Relaxed structures: Sc2Se

In Sc2Se, every Se atom was replaced by O, S or Te. Each began in the structure of Sc2Se, and the atoms and the lattice relaxed within its symmetry.

Sc2Se (P-3m1), relaxed in revTPSS (VASP):
{"group": "P-3m1", "cell": {"a": 3.611, "c": 5.971}, "sites": [["Sc", "2d", "1/3", "2/3", 0.2858], ["Se", "1a", 0, 0, 0]]}

Sc2Se (P-3m1), relaxed in MS-PBEl (VASP):
{"group": "P-3m1", "cell": {"a": 3.656, "c": 6.034}, "sites": [["Sc", "2d", "1/3", "2/3", 0.2853], ["Se", "1a", 0, 0, 0]]}

Sc2O (P-3m1), relaxed in r2SCAN (our DFT code):
{"group": "P-3m1", "cell": {"a": 3.225, "c": 5.188}, "sites": [["O", "1a", 0, 0, 0], ["Sc", "2d", "1/3", "2/3", 0.2388]]}

Sc2O (P-3m1), relaxed in revTPSS (VASP):
{"group": "P-3m1", "cell": {"a": 3.221, "c": 5.197}, "sites": [["O", "1a", 0, 0, 0], ["Sc", "2d", "1/3", "2/3", 0.2409]]}

Sc2O (P-3m1), relaxed in MS-PBEl (VASP):
{"group": "P-3m1", "cell": {"a": 3.249, "c": 5.241}, "sites": [["O", "1a", 0, 0, 0], ["Sc", "2d", "1/3", "2/3", 0.2433]]}

Sc2S (P-3m1), relaxed in r2SCAN (our DFT code):
{"group": "P-3m1", "cell": {"a": 3.542, "c": 5.743}, "sites": [["S", "1a", 0, 0, 0], ["Sc", "2d", "1/3", "2/3", 0.2691]]}

Sc2S (P-3m1), relaxed in PBEsol (our DFT code):
{"group": "P-3m1", "cell": {"a": 3.5, "c": 5.664}, "sites": [["S", "1a", 0, 0, 0], ["Sc", "2d", "1/3", "2/3", 0.2668]]}

Sc2S (P-3m1), relaxed in revTPSS (VASP):
{"group": "P-3m1", "cell": {"a": 3.522, "c": 5.751}, "sites": [["S", "1a", 0, 0, 0], ["Sc", "2d", "1/3", "2/3", 0.2721]]}

Sc2S (P-3m1), relaxed in MS-PBEl (VASP):
{"group": "P-3m1", "cell": {"a": 3.563, "c": 5.805}, "sites": [["S", "1a", 0, 0, 0], ["Sc", "2d", "1/3", "2/3", 0.2717]]}

Sc2Te (P-3m1), relaxed in PBEsol (our DFT code):
{"group": "P-3m1", "cell": {"a": 3.742, "c": 6.269}, "sites": [["Sc", "2d", "1/3", "2/3", 0.3017], ["Te", "1a", 0, 0, 0]]}

Sc2Te (P-3m1), relaxed in revTPSS (VASP):
{"group": "P-3m1", "cell": {"a": 3.76, "c": 6.355}, "sites": [["Sc", "2d", "1/3", "2/3", 0.3032], ["Te", "1a", 0, 0, 0]]}

Sc2Te (P-3m1), relaxed in MS-PBEl (VASP):
{"group": "P-3m1", "cell": {"a": 3.808, "c": 6.398}, "sites": [["Sc", "2d", "1/3", "2/3", 0.3025], ["Te", "1a", 0, 0, 0]]}

Sc2S (P-3m1), held on the lattice of Sc2Se, relaxed in r2SCAN (our DFT code):
{"group": "P-3m1", "cell": {"a": 3.639, "c": 5.961}, "sites": [["S", "1a", 0, 0, 0], ["Sc", "2d", "1/3", "2/3", 0.2639]]}

Sc2S (P-3m1), held on the lattice of Sc2Se, relaxed in PBEsol (our DFT code):
{"group": "P-3m1", "cell": {"a": 3.591, "c": 5.882}, "sites": [["S", "1a", 0, 0, 0], ["Sc", "2d", "1/3", "2/3", 0.2592]]}

Sc2S (P-3m1), held on the lattice of Sc2Se, relaxed in revTPSS (VASP):
{"group": "P-3m1", "cell": {"a": 3.611, "c": 5.971}, "sites": [["S", "1a", 0, 0, 0], ["Sc", "2d", "1/3", "2/3", 0.267]]}

Sc2S (P-3m1), held on the lattice of Sc2Se, relaxed in MS-PBEl (VASP):
{"group": "P-3m1", "cell": {"a": 3.656, "c": 6.034}, "sites": [["S", "1a", 0, 0, 0], ["Sc", "2d", "1/3", "2/3", 0.2681]]}
